Relaxed structures: InSe

In InSe, one In atom in 14 (site 2 of 2) was replaced by Zn, Sn or Pb. All runs used one cell of 28 atoms, in which the atoms and the lattice relaxed.

Zn substituting for In (site 2 of 2) in InSe (R3m), 1 in 14, relaxed in PBE+D3(BJ) (VASP):
{"group": "R3", "cell": {"a": 10.688, "c": 24.432}, "sites": [["In", "3a", 0, 0, 0.8978], ["In", "9b", 0.048, 0.2381, 0.5527], ["In", "9b", 0.0498, 0.2402, 0.667], ["In", "9b", 0.143, 0.7163, 0.0007], ["In", "9b", 0.1436, 0.7145, 0.8864], ["Se", "3a", 0, 0, 0.1671], ["Se", "3a", 0, 0, 0.3856], ["Se", "9b", 0.0451, 0.2296, 0.0492], ["Se", "9b", 0.0465, 0.232, 0.8373], ["Se", "9b", 0.1428, 0.7153, 0.1674], ["Se", "9b", 0.1441, 0.7158, 0.3856], ["Zn", "3a", 0, 0, 0.0066]]}

Sn substituting for In (site 2 of 2) in InSe (R3m), 1 in 14, relaxed in PBE+D3(BJ) (VASP):
{"group": "R3", "cell": {"a": 10.721, "c": 24.916}, "sites": [["In", "3a", 0, 0, 0.8831], ["In", "9b", 0.0464, 0.2377, 0.6666], ["In", "9b", 0.0466, 0.2392, 0.5543], ["In", "9b", 0.1425, 0.7156, 0.8877], ["In", "9b", 0.1426, 0.7138, 0], ["Se", "3a", 0, 0, 0.1708], ["Se", "3a", 0, 0, 0.3845], ["Se", "9b", 0.0488, 0.2442, 0.8338], ["Se", "9b", 0.049, 0.2444, 0.0542], ["Se", "9b", 0.1422, 0.7127, 0.1703], ["Se", "9b", 0.1423, 0.7129, 0.3846], ["Sn", "3a", 0, 0, 0.0034]]}

Pb substituting for In (site 2 of 2) in InSe (R3m), 1 in 14, spin-polarized, relaxed in PBE+D3(BJ) (VASP):
{"group": "R3", "cell": {"a": 10.748, "c": 24.938}, "sites": [["In", "3a", 0, 0, 0.1204], ["In", "9b", 0.0478, 0.8098, 0.6665], ["In", "9b", 0.0485, 0.8089, 0.7788], ["In", "9b", 0.1395, 0.4291, 0.9999], ["In", "9b", 0.1405, 0.4279, 0.1121], ["Pb", "3a", 0, 0, 0.9971], ["Se", "3a", 0, 0, 0.616], ["Se", "3a", 0, 0, 0.829], ["Se", "9b", 0.0435, 0.8072, 0.2827], ["Se", "9b", 0.0452, 0.8084, 0.496], ["Se", "9b", 0.1314, 0.4137, 0.611], ["Se", "9b", 0.1366, 0.4208, 0.8333]]}
